Relaxed structures: SrAu11Cu

One point defect at a time was put into SrAu11Cu: Au vacancy (next to 8 Au and 2 Cu); Cu-on-Au antisite (next to 8 Au and 2 Cu); Au vacancy (next to 9 Au and 1 Cu). The perfect cell has 26 atoms. Its lattice was held, and the atoms relaxed.

A neutral Au vacancy (next to 8 Au and 2 Cu) in SrAu11Cu (P-1), 26-atom cell, relaxed in r2SCAN:
25
Lattice="-2.8701 0 -6.589 -2.7957 6.6725 -0.0198 8.3129 0 -6.51" pbc="T T T"
Au 5.371 2.123 -10.738
Au 2.554 4.489 -10.732
Cu 1.346 0.02 -9.833
Cu 4.023 6.653 -9.836
Au 2.814 2.183 -8.937
Au 5.359 4.383 -8.904
Au -0.002 4.549 -8.93
Au -2.771 5.226 -8.075
Au 0.015 1.43 -8.03
Au 5.468 1.379 -8.036
Au 2.664 5.296 -8.048
Au -1.472 3.336 -6.579
Au 1.349 3.32 -6.552
Sr 2.718 0.02 -6.514
Au 4.119 3.336 -6.54
Au 6.889 3.353 -6.527
Au -0.174 1.447 -5.083
Au -2.96 5.242 -5.128
Au 5.575 1.377 -5.031
Au 2.771 5.293 -5.044
Au 2.879 2.29 -4.175
Au 0.104 4.42 -4.231
Au 1.361 0 -3.275
Au -0.178 2.253 -2.339
Sr -2.792 6.653 -0.056

A neutral Au vacancy (next to 8 Au and 2 Cu) in SrAu11Cu (P-1), 26-atom cell, relaxed in PBEsol:
25
Lattice="-2.832 0.0001 -6.5807 -2.7186 6.6697 -0.0373 8.0413 -0.0003 -6.4315" pbc="T T T"
Au 3.832 3.336 -13.014
Au 2.406 4.459 -10.657
Au 5.128 2.142 -10.646
Cu 1.253 0.012 -9.772
Cu 3.843 6.658 -9.784
Au 2.69 2.21 -8.899
Au -0.033 4.527 -8.909
Au -2.755 5.217 -8.062
Au -0.037 1.43 -8.004
Au 5.289 1.381 -7.963
Au 2.582 5.296 -7.994
Au -1.473 3.335 -6.562
Sr 2.599 0.021 -6.48
Au 1.263 3.334 -6.542
Au 3.964 3.335 -6.487
Au -0.191 1.452 -5.062
Au -2.909 5.24 -5.121
Au 5.346 1.374 -4.981
Au 2.638 5.288 -5.012
Au -0.008 4.393 -4.219
Au 2.678 2.325 -4.14
Au 1.302 0 -3.253
Au -2.792 4.345 -2.403
Au -0.106 2.277 -2.325
Sr -2.713 6.648 -0.064

A neutral Cu-on-Au antisite (next to 8 Au and 2 Cu) in SrAu11Cu (P-1), 26-atom cell, relaxed in r2SCAN:
26
Lattice="-2.8701 0 -6.589 -2.7957 6.6725 -0.0198 8.3129 0 -6.51" pbc="T T T"
Au 5.421 2.155 -10.79
Au 2.621 4.473 -10.774
Cu 4.019 6.653 -9.852
Cu 1.35 0.019 -9.817
Cu 4.082 0 -9.824
Au 2.747 2.2 -8.894
Au 5.374 4.377 -8.911
Au -0.052 4.517 -8.878
Au -2.789 5.246 -8.059
Au 0 1.437 -8.026
Au 5.48 1.395 -8.032
Au 2.681 5.271 -8.034
Au -1.472 3.336 -6.579
Sr 2.714 0.021 -6.487
Au 1.342 3.329 -6.523
Au 4.119 3.336 -6.54
Au -0.155 1.427 -5.1
Au -2.945 5.236 -5.133
Au 5.557 1.401 -5.045
Au 2.758 5.277 -5.047
Au 2.865 2.295 -4.168
Au 0.07 4.423 -4.218
Au 1.361 0 -3.275
Au -0.145 2.249 -2.351
Sr -2.789 6.652 -0.082
Au -1.416 3.343 -0.046

A neutral Cu-on-Au antisite (next to 8 Au and 2 Cu) in SrAu11Cu (P-1), 26-atom cell, relaxed in PBEsol:
26
Lattice="-2.832 0.0001 -6.5807 -2.7186 6.6697 -0.0373 8.0413 -0.0003 -6.4315" pbc="T T T"
Au 5.173 2.188 -10.69
Au 2.452 4.437 -10.695
Cu 1.249 0.012 -9.76
Cu 3.907 0 -9.759
Cu 3.846 6.657 -9.795
Au 2.643 2.232 -8.861
Au -0.078 4.481 -8.866
Au -0.048 1.434 -7.999
Au 5.303 1.394 -7.961
Au -2.77 5.238 -8.046
Au 2.592 5.275 -7.986
Au -1.473 3.335 -6.562
Sr 2.599 0.018 -6.462
Au 1.258 3.339 -6.513
Au 3.964 3.335 -6.487
Au 6.669 3.33 -6.462
Au -0.176 1.431 -5.078
Au -2.897 5.236 -5.125
Au 5.335 1.395 -4.989
Au 2.624 5.275 -5.014
Au -0.039 4.39 -4.208
Au 2.671 2.322 -4.139
Au 1.302 0 -3.253
Au -2.785 4.348 -2.404
Au -0.075 2.279 -2.335
Sr -2.713 6.652 -0.082

A neutral Au vacancy (next to 9 Au and 1 Cu) in SrAu11Cu (P-1), 26-atom cell, relaxed in r2SCAN:
25
Lattice="-2.8701 0 -6.589 -2.7957 6.6725 -0.0198 8.3129 0 -6.51" pbc="T T T"
Sr 2.674 6.634 -13.059
Au 5.451 2.328 -10.778
Au 3.284 4.449 -10.671
Au 1.349 6.589 -9.908
Au 2.519 2.253 -8.974
Au -0.167 4.417 -8.895
Au -2.875 5.159 -8.172
Au 5.478 1.466 -8.009
Au 2.817 5.282 -7.965
Au -0.011 1.281 -7.923
Sr 2.698 0.018 -6.568
Au 1.31 3.33 -6.606
Au -4.261 3.377 -6.566
Au -1.521 3.363 -6.603
Au 4.123 3.351 -6.48
Au 5.482 1.373 -5.109
Au -0.17 1.492 -5.067
Au 2.604 5.199 -5.063
Au -0.209 4.424 -4.35
Au 2.829 2.243 -4.176
Au 1.286 0.009 -3.332
Cu 1.329 6.65 -3.294
Cu -1.384 0.085 -3.241
Au -0.068 2.285 -2.304
Au -2.813 4.432 -2.34

A neutral Au vacancy (next to 9 Au and 1 Cu) in SrAu11Cu (P-1), 26-atom cell, relaxed in PBEsol:
25
Lattice="-2.832 0.0001 -6.5807 -2.7186 6.6697 -0.0373 8.0413 -0.0003 -6.4315" pbc="T T T"
Sr 2.512 6.624 -13.006
Au 5.192 2.332 -10.702
Au 3.045 4.429 -10.621
Au 1.24 6.595 -9.86
Au 2.479 2.263 -8.898
Au -0.148 4.376 -8.865
Au -2.817 5.177 -8.152
Au -0.072 1.315 -7.916
Au 5.288 1.47 -7.949
Au 2.674 5.285 -7.914
Au 1.238 3.321 -6.558
Au -4.184 3.386 -6.585
Au -1.511 3.376 -6.573
Sr -0.154 6.662 -6.543
Au 3.972 3.369 -6.421
Au 5.291 1.387 -5.054
Au -0.197 1.488 -5.046
Au 2.479 5.209 -5.019
Au -0.27 4.367 -4.288
Au 2.658 2.267 -4.15
Au -1.475 6.664 -3.352
Cu -1.371 0.058 -3.253
Cu 4.003 0.009 -3.225
Au -2.743 4.4 -2.382
Au -0.021 2.295 -2.3
